Relaxed structures: Rb4HCl3

Hydrostatic pressure was applied to Rb4HCl3. The atoms and the lattice relaxed at each pressure.

Rb4HCl3 (Cmmm), relaxed in PBEsol (our DFT code):
{"group": "Cmmm", "cell": {"a": 9.109, "b": 12.864, "c": 4.55}, "sites": [["Cl", "2d", 0, 0, 0.5], ["Cl", "4e", 0.25, 0.25, 0], ["H", "2c", 0, 0.5, 0.5], ["Rb", "4g", 0.2388, 0.5, 0], ["Rb", "4j", 0, 0.2568, 0.5]]}

Rb4HCl3 (Cmmm), relaxed in LDA (SIESTA):
{"group": "Cmmm", "cell": {"a": 8.918, "b": 12.591, "c": 4.451}, "sites": [["Cl", "2d", 0, 0, 0.5], ["Cl", "4e", 0.25, 0.25, 0], ["H", "2c", 0, 0.5, 0.5], ["Rb", "4g", 0.2379, 0.5, 0], ["Rb", "4j", 0, 0.2572, 0.5]]}

Rb4HCl3 (Cmmm), at 2 GPa, relaxed in r2SCAN (our DFT code):
{"group": "Cmmm", "cell": {"a": 8.905, "b": 12.57, "c": 4.443}, "sites": [["Cl", "2d", 0, 0, 0.5], ["Cl", "4e", 0.25, 0.25, 0], ["H", "2c", 0, 0.5, 0.5], ["Rb", "4g", 0.2339, 0.5, 0], ["Rb", "4j", 0, 0.2595, 0.5]]}

Rb4HCl3 (Cmmm), at 2 GPa, relaxed in PBEsol (our DFT code):
{"group": "Cmmm", "cell": {"a": 8.807, "b": 12.427, "c": 4.392}, "sites": [["Cl", "2d", 0, 0, 0.5], ["Cl", "4e", 0.25, 0.25, 0], ["H", "2c", 0, 0.5, 0.5], ["Rb", "4g", 0.2342, 0.5, 0], ["Rb", "4j", 0, 0.2596, 0.5]]}

Rb4HCl3 (Cmmm), at 2 GPa, relaxed in LDA (SIESTA):
{"group": "Cmmm", "cell": {"a": 8.686, "b": 12.241, "c": 4.32}, "sites": [["Cl", "2d", 0, 0, 0.5], ["Cl", "4e", 0.25, 0.25, 0], ["H", "2c", 0, 0.5, 0.5], ["Rb", "4g", 0.2336, 0.5, 0], ["Rb", "4j", 0, 0.2598, 0.5]]}

Rb4HCl3 (Cmmm), at 4 GPa, relaxed in r2SCAN (our DFT code):
{"group": "Cmmm", "cell": {"a": 8.694, "b": 12.271, "c": 4.337}, "sites": [["Cl", "2d", 0, 0, 0.5], ["Cl", "4e", 0.25, 0.25, 0], ["H", "2c", 0, 0.5, 0.5], ["Rb", "4g", 0.2303, 0.5, 0], ["Rb", "4j", 0, 0.2619, 0.5]]}

Rb4HCl3 (Cmmm), at 4 GPa, relaxed in PBEsol (our DFT code):
{"group": "Cmmm", "cell": {"a": 8.609, "b": 12.134, "c": 4.284}, "sites": [["Cl", "2d", 0, 0, 0.5], ["Cl", "4e", 0.25, 0.25, 0], ["H", "2c", 0, 0.5, 0.5], ["Rb", "4g", 0.2307, 0.5, 0], ["Rb", "4j", 0, 0.2619, 0.5]]}

Rb4HCl3 (Cmmm), at 4 GPa, relaxed in LDA (SIESTA):
{"group": "Cmmm", "cell": {"a": 8.497, "b": 11.989, "c": 4.237}, "sites": [["Cl", "2d", 0, 0, 0.5], ["Cl", "4e", 0.25, 0.25, 0], ["H", "2c", 0, 0.5, 0.5], ["Rb", "4g", 0.2304, 0.5, 0], ["Rb", "4j", 0, 0.2622, 0.5]]}

Rb4HCl3 (Cmmm), at 6 GPa, relaxed in r2SCAN (our DFT code):
{"group": "Cmmm", "cell": {"a": 8.53, "b": 12.044, "c": 4.259}, "sites": [["Cl", "2d", 0, 0, 0.5], ["Cl", "4e", 0.25, 0.25, 0], ["H", "2c", 0, 0.5, 0.5], ["Rb", "4g", 0.2273, 0.5, 0], ["Rb", "4j", 0, 0.264, 0.5]]}

Rb4HCl3 (Cmmm), at 6 GPa, relaxed in PBEsol (our DFT code):
{"group": "Cmmm", "cell": {"a": 8.467, "b": 11.911, "c": 4.197}, "sites": [["Cl", "2d", 0, 0, 0.5], ["Cl", "4e", 0.25, 0.25, 0], ["H", "2c", 0, 0.5, 0.5], ["Rb", "4g", 0.2278, 0.5, 0], ["Rb", "4j", 0, 0.2639, 0.5]]}

Rb4HCl3 (Cmmm), at 6 GPa, relaxed in LDA (SIESTA):
{"group": "Cmmm", "cell": {"a": 8.366, "b": 11.794, "c": 4.165}, "sites": [["Cl", "2d", 0, 0, 0.5], ["Cl", "4e", 0.25, 0.25, 0], ["H", "2c", 0, 0.5, 0.5], ["Rb", "4g", 0.2276, 0.5, 0], ["Rb", "4j", 0, 0.2637, 0.5]]}

Rb4HCl3 (Cmmm), at 8 GPa, relaxed in r2SCAN (our DFT code):
{"group": "Cmmm", "cell": {"a": 8.504, "b": 11.86, "c": 4.141}, "sites": [["Cl", "2d", 0, 0, 0.5], ["Cl", "4e", 0.25, 0.25, 0], ["H", "2c", 0, 0.5, 0.5], ["Rb", "4g", 0.225, 0.5, 0], ["Rb", "4j", 0, 0.2655, 0.5]]}

Rb4HCl3 (Cmmm), at 8 GPa, relaxed in PBEsol (our DFT code):
{"group": "Cmmm", "cell": {"a": 8.401, "b": 11.731, "c": 4.102}, "sites": [["Cl", "2d", 0, 0, 0.5], ["Cl", "4e", 0.25, 0.25, 0], ["H", "2c", 0, 0.5, 0.5], ["Rb", "4g", 0.2254, 0.5, 0], ["Rb", "4j", 0, 0.2655, 0.5]]}

Rb4HCl3 (Cmmm), at 8 GPa, relaxed in LDA (SIESTA) (doubtful: it relaxed to a cell whose proportions differ from the given one's by over 8%):
{"group": "Cmmm", "cell": {"a": 8.73, "b": 11.628, "c": 3.864}, "sites": [["Cl", "2d", 0, 0, 0.5], ["Cl", "4e", 0.25, 0.25, 0], ["H", "2c", 0, 0.5, 0.5], ["Rb", "4g", 0.2267, 0.5, 0], ["Rb", "4j", 0, 0.2639, 0.5]]}
